Ba2Au5Ag5 (Pmmm)

The starting structure is a calculated one from the Alexandria database (agm005658008).

r2SCAN: meta-GGA DFT (our DFT code), gave the structure
PBEsol: plane-wave DFT (our DFT code), relaxed for itself
MACE-MPA-0: machine-learned potential, relaxed for itself

Computing times, on virtual CPUs of a shared AMD EPYC server
Method | k-points | One run
r2SCAN (our DFT code) | 7×6×3 | 2.7 min on 1 CPU
r2SCAN (VASP) | 7×6×3 | not given
PBEsol (our DFT code) | 7×6×3 | 66 s on 1 CPU
r2SCAN-L (VASP) | 7×6×3 | not given
HSE06 (our DFT code) | 7×6×3 | 86 s on 8 CPUs
HISS (our DFT code) | 7×6×3 | 71 s on 8 CPUs
MACE-MPA-0 | n/a | under 1 s on 1 CPU
One run is the wall time to compute the 12-atom cell from scratch, at fixed geometry with those k-points, plus any analysis of its bands, orbitals and charges, which differs between methods.

The density of states is a broadened average over interpolated bands, and can be 20% or more from the value at the Fermi level itself. The k-mesh alone can make changes of about 3% in the density of states, so its trend here is hardly resolved.

The crystal is orthorhombic (Pmmm). Its primitive cell in POSCAR format:
Ba2Au5Ag5
1.0
4.5826 0 0
0 5.7402 0
0 0 10.2372
Ag Ba Au
5 2 5
Direct
0.5 0 0.5
0.5 0.2502 0.2508
0.5 0.7498 0.7492
0.5 0.7498 0.2508
0.5 0.2502 0.7492
0 0 0
0 0.5 0.5
0.5 0.5 0
0 0 0.3334
0 0 0.6666
0 0.5 0.1685
0 0.5 0.8315

Method | Formation energy (eV/atom) | Bulk modulus (GPa) | Density of states within 0.4 eV of E_F (states/eV per atom) | Shear modulus (GPa)
r2SCAN | −0.386 | n/a | 0.37 | n/a
PBEsol | −0.341 | 86 | 0.38 | 24
MACE-MPA-0 | −0.357 | 63 | n/a | 22

At 0 K, PBEsol finds no imaginary vibration at the zone centre.